Relaxed structures: BeCd3S2Se2

One point defect at a time was put into BeCd3S2Se2: S vacancy (next to 4 Cd); S-on-Se antisite (next to 3 Be and 1 Cd); Cd vacancy (next to 4 Se). The perfect cell has 32 atoms. Its lattice was held, and the atoms relaxed.

BeCd3S2Se2 (P3m1), relaxed in r2SCAN (VASP):
{"group": "P3m1", "cell": {"a": 4.061, "c": 13.562}, "sites": [["Be", "1a", 0, 0, 0.7365], ["Cd", "1a", 0, 0, 0.2571], ["Cd", "1c", "2/3", "1/3", 0.5137], ["Cd", "1c", "2/3", "1/3", 0.9796], ["S", "1a", 0, 0, 0.5837], ["S", "1c", "2/3", "1/3", 0.328], ["Se", "1a", 0, 0, 0.0639], ["Se", "1c", "2/3", "1/3", 0.7858]]}

A neutral S vacancy (next to 4 Cd) in BeCd3S2Se2 (P3m1), 32-atom cell, relaxed in r2SCAN (VASP):
{"group": "P3m1", "cell": {"a": 8.121, "c": 13.562}, "sites": [["Be", "1c", "2/3", "1/3", 0.7376], ["Be", "3d", 0.1632, 0.3265, 0.7311], ["Cd", "1a", 0, 0, 0.4682], ["Cd", "1a", 0, 0, 0.9801], ["Cd", "1c", "2/3", "1/3", 0.2569], ["Cd", "3d", 0.0024, 0.5012, 0.5167], ["Cd", "3d", 0.0053, 0.5026, 0.9825], ["Cd", "3d", 0.1505, 0.301, 0.2697], ["S", "1c", "2/3", "1/3", 0.5849], ["S", "3d", 0.0015, 0.5007, 0.3287], ["S", "3d", 0.1585, 0.317, 0.5764], ["Se", "1a", 0, 0, 0.7855], ["Se", "1c", "2/3", "1/3", 0.0626], ["Se", "3d", 0.0024, 0.5012, 0.7855], ["Se", "3d", 0.1644, 0.3289, 0.0724]]}

A neutral S vacancy (next to 4 Cd) in BeCd3S2Se2 (P3m1), 32-atom cell, relaxed in PBEsol (VASP):
{"group": "P3m1", "cell": {"a": 8.055, "c": 13.453}, "sites": [["Be", "1c", "2/3", "1/3", 0.7387], ["Be", "3d", 0.1638, 0.3275, 0.7319], ["Cd", "1a", 0, 0, 0.4694], ["Cd", "1a", 0, 0, 0.9794], ["Cd", "1c", "2/3", "1/3", 0.2575], ["Cd", "3d", 0.0019, 0.501, 0.5156], ["Cd", "3d", 0.0057, 0.5028, 0.9827], ["Cd", "3d", 0.1486, 0.2973, 0.2705], ["S", "1c", "2/3", "1/3", 0.5848], ["S", "3d", 0.0022, 0.5011, 0.328], ["S", "3d", 0.1587, 0.3173, 0.5758], ["Se", "1a", 0, 0, 0.7848], ["Se", "1c", "2/3", "1/3", 0.0627], ["Se", "3d", 0.0028, 0.5014, 0.7853], ["Se", "3d", 0.1641, 0.3282, 0.0727]]}

A neutral S-on-Se antisite (next to 3 Be and 1 Cd) in BeCd3S2Se2 (P3m1), 32-atom cell, relaxed in r2SCAN (VASP):
{"group": "P3m1", "cell": {"a": 8.121, "c": 13.562}, "sites": [["Be", "1c", "2/3", "1/3", 0.738], ["Be", "3d", 0.1602, 0.3205, 0.7375], ["Cd", "1a", 0, 0, 0.5115], ["Cd", "1a", 0, 0, 0.9726], ["Cd", "1c", "2/3", "1/3", 0.2603], ["Cd", "3d", 0.0006, 0.5003, 0.5151], ["Cd", "3d", 0.1667, 0.3334, 0.2554], ["Cd", "3d", 0.5011, 0.0021, 0.98], ["S", "1a", 0, 0, 0.3264], ["S", "1a", 0, 0, 0.784], ["S", "1c", "2/3", "1/3", 0.5841], ["S", "3d", 0.0021, 0.501, 0.3288], ["S", "3d", 0.1654, 0.3307, 0.585], ["Se", "1c", "2/3", "1/3", 0.0668], ["Se", "3d", 0.1652, 0.3305, 0.0617], ["Se", "3d", 0.5013, 0.0027, 0.7864]]}

A neutral S-on-Se antisite (next to 3 Be and 1 Cd) in BeCd3S2Se2 (P3m1), 32-atom cell, relaxed in PBEsol (VASP):
{"group": "P3m1", "cell": {"a": 8.055, "c": 13.453}, "sites": [["Be", "1c", "2/3", "1/3", 0.7388], ["Be", "3d", 0.1605, 0.321, 0.7387], ["Cd", "1a", 0, 0, 0.5118], ["Cd", "1a", 0, 0, 0.972], ["Cd", "1c", "2/3", "1/3", 0.2603], ["Cd", "3d", 0.0006, 0.5003, 0.5148], ["Cd", "3d", 0.1666, 0.3332, 0.2557], ["Cd", "3d", 0.5009, 0.0018, 0.9798], ["S", "1a", 0, 0, 0.3265], ["S", "1a", 0, 0, 0.7837], ["S", "1c", "2/3", "1/3", 0.5839], ["S", "3d", 0.002, 0.501, 0.3285], ["S", "3d", 0.1655, 0.331, 0.5848], ["Se", "1c", "2/3", "1/3", 0.0666], ["Se", "3d", 0.1651, 0.3301, 0.0617], ["Se", "3d", 0.5011, 0.0022, 0.7859]]}

A neutral Cd vacancy (next to 4 Se) in BeCd3S2Se2 (P3m1), 32-atom cell, spin-polarized, relaxed in r2SCAN (VASP):
{"group": "P3m1", "cell": {"a": 8.121, "c": 13.562}, "sites": [["Be", "1c", "2/3", "1/3", 0.7383], ["Be", "3d", 0.172, 0.3441, 0.7394], ["Cd", "1a", 0, 0, 0.5129], ["Cd", "1c", "2/3", "1/3", 0.2595], ["Cd", "3d", 0.0003, 0.5001, 0.5124], ["Cd", "3d", 0.0117, 0.5059, 0.9883], ["Cd", "3d", 0.1656, 0.3312, 0.2496], ["S", "1a", 0, 0, 0.3278], ["S", "1c", "2/3", "1/3", 0.5848], ["S", "3d", 0.0039, 0.5019, 0.3261], ["S", "3d", 0.1669, 0.3338, 0.5857], ["Se", "1a", 0, 0, 0.7797], ["Se", "1c", "2/3", "1/3", 0.0649], ["Se", "3d", 0.0021, 0.5011, 0.7902], ["Se", "3d", 0.1476, 0.2952, 0.0568]]}

A neutral Cd vacancy (next to 4 Se) in BeCd3S2Se2 (P3m1), 32-atom cell, spin-polarized, relaxed in PBEsol (VASP) (doubtful):
{"group": "P3m1", "cell": {"a": 8.055, "c": 13.453}, "sites": [["Be", "1c", "2/3", "1/3", 0.7411], ["Be", "3d", 0.1612, 0.3225, 0.7398], ["Cd", "1a", 0, 0, 0.5163], ["Cd", "1c", "2/3", "1/3", 0.2619], ["Cd", "3d", 0.0005, 0.5002, 0.513], ["Cd", "3d", 0.0108, 0.5054, 0.9839], ["Cd", "3d", 0.1646, 0.3292, 0.2502], ["S", "1a", 0, 0, 0.329], ["S", "1c", "2/3", "1/3", 0.5848], ["S", "3d", 0.0048, 0.5024, 0.3252], ["S", "3d", 0.1672, 0.3345, 0.5844], ["Se", "1a", 0, 0, 0.7893], ["Se", "1c", "2/3", "1/3", 0.0659], ["Se", "3d", 0.1439, 0.2879, 0.0566], ["Se", "3d", 0.5003, 0.0006, 0.7888]]}
